Relaxed structures: NbW3

One point defect at a time was put into NbW3: W-on-Nb antisite; W vacancy (8-fold site). The perfect cell has 36 atoms. Its lattice was held, and the atoms relaxed.

NbW3 (Cmmm), relaxed in r2SCAN (VASP):
{"group": "Cmmm", "cell": {"a": 3.193, "b": 4.523, "c": 9.072}, "sites": [["Nb", "2c", 0, 0.5, 0.5], ["W", "2b", 0, 0.5, 0], ["W", "4k", 0, 0, 0.2439]]}

A neutral W-on-Nb antisite in NbW3 (Cmmm), 36-atom cell, relaxed in r2SCAN (VASP):
{"group": "Cmmm", "cell": {"a": 9.578, "b": 13.568, "c": 9.072}, "sites": [["Nb", "4h", 0.1673, 0.5, 0.5], ["Nb", "4j", 0, 0.3335, 0.5], ["Nb", "8q", 0.1658, 0.1657, 0.5], ["W", "2a", 0, 0, 0], ["W", "2d", 0, 0, 0.5], ["W", "4g", 0.1667, 0.5, 0], ["W", "4i", 0, 0.3331, 0], ["W", "4l", 0, 0.5, 0.2439], ["W", "8n", 0, 0.1663, 0.2445], ["W", "8o", 0.1658, 0, 0.2456], ["W", "8p", 0.1666, 0.1664, 0], ["W", "16r", 0.1668, 0.3332, 0.2443]]}

A neutral W-on-Nb antisite in NbW3 (Cmmm), 36-atom cell, relaxed in PBEsol (VASP):
{"group": "Cmmm", "cell": {"a": 9.517, "b": 13.503, "c": 9.009}, "sites": [["Nb", "4h", 0.1673, 0.5, 0.5], ["Nb", "4j", 0, 0.3334, 0.5], ["Nb", "8q", 0.1659, 0.1658, 0.5], ["W", "2a", 0, 0, 0], ["W", "2d", 0, 0, 0.5], ["W", "4g", 0.1666, 0.5, 0], ["W", "4i", 0, 0.3331, 0], ["W", "4l", 0, 0.5, 0.2445], ["W", "8n", 0, 0.1663, 0.2451], ["W", "8o", 0.1659, 0, 0.2461], ["W", "8p", 0.1666, 0.1664, 0], ["W", "16r", 0.1667, 0.3332, 0.2449]]}

A neutral W vacancy (8-fold site) in NbW3 (Cmmm), 36-atom cell, relaxed in r2SCAN (VASP):
{"group": "Cmmm", "cell": {"a": 9.578, "b": 13.568, "c": 9.072}, "sites": [["Nb", "2d", 0, 0, 0.5], ["Nb", "4h", 0.1674, 0.5, 0.5], ["Nb", "4j", 0, 0.3323, 0.5], ["Nb", "8q", 0.1668, 0.166, 0.5], ["W", "4g", 0.1669, 0.5, 0], ["W", "4i", 0, 0.3327, 0], ["W", "4l", 0, 0.5, 0.2447], ["W", "8n", 0, 0.166, 0.2415], ["W", "8o", 0.163, 0, 0.2394], ["W", "8p", 0.1669, 0.1657, 0], ["W", "16r", 0.1675, 0.3339, 0.2435]]}

A neutral W vacancy (8-fold site) in NbW3 (Cmmm), 36-atom cell, relaxed in PBEsol (VASP):
{"group": "Cmmm", "cell": {"a": 9.517, "b": 13.503, "c": 9.009}, "sites": [["Nb", "2d", 0, 0, 0.5], ["Nb", "4h", 0.1679, 0.5, 0.5], ["Nb", "4j", 0, 0.3326, 0.5], ["Nb", "8q", 0.1666, 0.1662, 0.5], ["W", "4g", 0.1669, 0.5, 0], ["W", "4i", 0, 0.3327, 0], ["W", "4l", 0, 0.5, 0.2452], ["W", "8n", 0, 0.1661, 0.2422], ["W", "8o", 0.1628, 0, 0.24], ["W", "8p", 0.1671, 0.1661, 0], ["W", "16r", 0.1676, 0.334, 0.2441]]}
